Relaxed structures: CdHg3STe3

In CdHg3STe3, one Cd atom in 4 was replaced by Ga or Ag. All runs used one cell of 32 atoms, in which the atoms and the lattice relaxed.

CdHg3STe3 (Pmm2), relaxed in r2SCAN (VASP):
{"group": "Pmm2", "cell": {"a": 4.544, "b": 4.552, "c": 12.719}, "sites": [["Cd", "1c", 0.5, 0, 0.2275], ["Hg", "1b", 0, 0.5, 0.0216], ["Hg", "1b", 0, 0.5, 0.4915], ["Hg", "1c", 0.5, 0, 0.7575], ["S", "1a", 0, 0, 0.1276], ["Te", "1a", 0, 0, 0.6248], ["Te", "1d", 0.5, 0.5, 0.3593], ["Te", "1d", 0.5, 0.5, 0.8902]]}

CdHg3STe3 (Pmm2), relaxed in PBEsol (VASP):
{"group": "Pmm2", "cell": {"a": 4.501, "b": 4.508, "c": 12.618}, "sites": [["Cd", "1c", 0.5, 0, 0.2278], ["Hg", "1b", 0, 0.5, 0.0217], ["Hg", "1b", 0, 0.5, 0.4916], ["Hg", "1c", 0.5, 0, 0.7574], ["S", "1a", 0, 0, 0.1273], ["Te", "1a", 0, 0, 0.6247], ["Te", "1d", 0.5, 0.5, 0.3595], ["Te", "1d", 0.5, 0.5, 0.8899]]}

Ga substituting for Cd in CdHg3STe3 (Pmm2), 1 in 4, relaxed in r2SCAN (VASP):
{"group": "Fmm2", "cell": {"a": 9.179, "b": 17.988, "c": 25.41}, "sites": [["Cd", "4a", 0, 0, 0.7611], ["Cd", "8c", 0, 0.2427, 0.2613], ["Ga", "4a", 0, 0, 0.2601], ["Hg", "4a", 0, 0, 0.4971], ["Hg", "4a", 0, 0, 0.9976], ["Hg", "8c", 0, 0.2474, 0.4936], ["Hg", "16e", 0.242, 0.1218, 0.8628], ["Hg", "16e", 0.247, 0.1262, 0.129], ["S", "8c", 0, 0.1102, 0.3092], ["S", "8c", 0, 0.1273, 0.8088], ["Te", "8b", 0.25, 0.25, 0.1979], ["Te", "8b", 0.25, 0.25, 0.4276], ["Te", "8c", 0, 0.1248, 0.5654], ["Te", "8c", 0, 0.1273, 0.0632], ["Te", "8d", 0.2373, 0, 0.1991], ["Te", "8d", 0.2495, 0, 0.9323]]}

Ga substituting for Cd in CdHg3STe3 (Pmm2), 1 in 4, relaxed in PBEsol (VASP):
{"group": "Fmm2", "cell": {"a": 9.086, "b": 17.831, "c": 25.193}, "sites": [["Cd", "4a", 0, 0, 0.7614], ["Cd", "8c", 0, 0.2436, 0.2611], ["Ga", "4a", 0, 0, 0.2601], ["Hg", "4a", 0, 0, 0.4969], ["Hg", "4a", 0, 0, 0.9973], ["Hg", "8c", 0, 0.2479, 0.494], ["Hg", "16e", 0.2437, 0.1222, 0.8628], ["Hg", "16e", 0.2473, 0.126, 0.129], ["S", "8c", 0, 0.1116, 0.3097], ["S", "8c", 0, 0.1272, 0.8094], ["Te", "8b", 0.25, 0.25, 0.1975], ["Te", "8b", 0.25, 0.25, 0.428], ["Te", "8c", 0, 0.1248, 0.5651], ["Te", "8c", 0, 0.127, 0.0631], ["Te", "8d", 0.2389, 0, 0.1987], ["Te", "8d", 0.2497, 0, 0.9321]]}

Ag substituting for Cd in CdHg3STe3 (Pmm2), 1 in 4, relaxed in r2SCAN (VASP):
{"group": "Fmm2", "cell": {"a": 8.971, "b": 18.128, "c": 25.631}, "sites": [["Ag", "4a", 0, 0, 0.2647], ["Cd", "4a", 0, 0, 0.7605], ["Cd", "8c", 0, 0.2477, 0.7613], ["Hg", "4a", 0, 0, 0.4952], ["Hg", "4a", 0, 0, 0.9964], ["Hg", "8c", 0, 0.2499, 0.497], ["Hg", "16e", 0.2433, 0.1258, 0.3631], ["Hg", "16e", 0.249, 0.122, 0.6307], ["S", "8c", 0, 0.1239, 0.8117], ["S", "8c", 0, 0.1273, 0.3093], ["Te", "8b", 0.25, 0.25, 0.1938], ["Te", "8b", 0.25, 0.25, 0.4303], ["Te", "8c", 0, 0.1242, 0.5624], ["Te", "8c", 0, 0.1248, 0.0625], ["Te", "8d", 0.2421, 0, 0.1968], ["Te", "8d", 0.2494, 0, 0.9289]]}

Ag substituting for Cd in CdHg3STe3 (Pmm2), 1 in 4, relaxed in PBEsol (VASP):
{"group": "Fmm2", "cell": {"a": 8.886, "b": 17.944, "c": 25.42}, "sites": [["Ag", "4a", 0, 0, 0.2647], ["Cd", "4a", 0, 0, 0.7598], ["Cd", "8c", 0, 0.2487, 0.7615], ["Hg", "4a", 0, 0, 0.4954], ["Hg", "4a", 0, 0, 0.9966], ["Hg", "8c", 0, 0.2497, 0.4968], ["Hg", "16e", 0.2446, 0.1256, 0.363], ["Hg", "16e", 0.2492, 0.1221, 0.6307], ["S", "8c", 0, 0.1241, 0.8115], ["S", "8c", 0, 0.1256, 0.3093], ["Te", "8b", 0.25, 0.25, 0.194], ["Te", "8b", 0.25, 0.25, 0.4302], ["Te", "8c", 0, 0.1242, 0.5625], ["Te", "8c", 0, 0.125, 0.0626], ["Te", "8d", 0.2405, 0, 0.197], ["Te", "8d", 0.2493, 0, 0.9291]]}
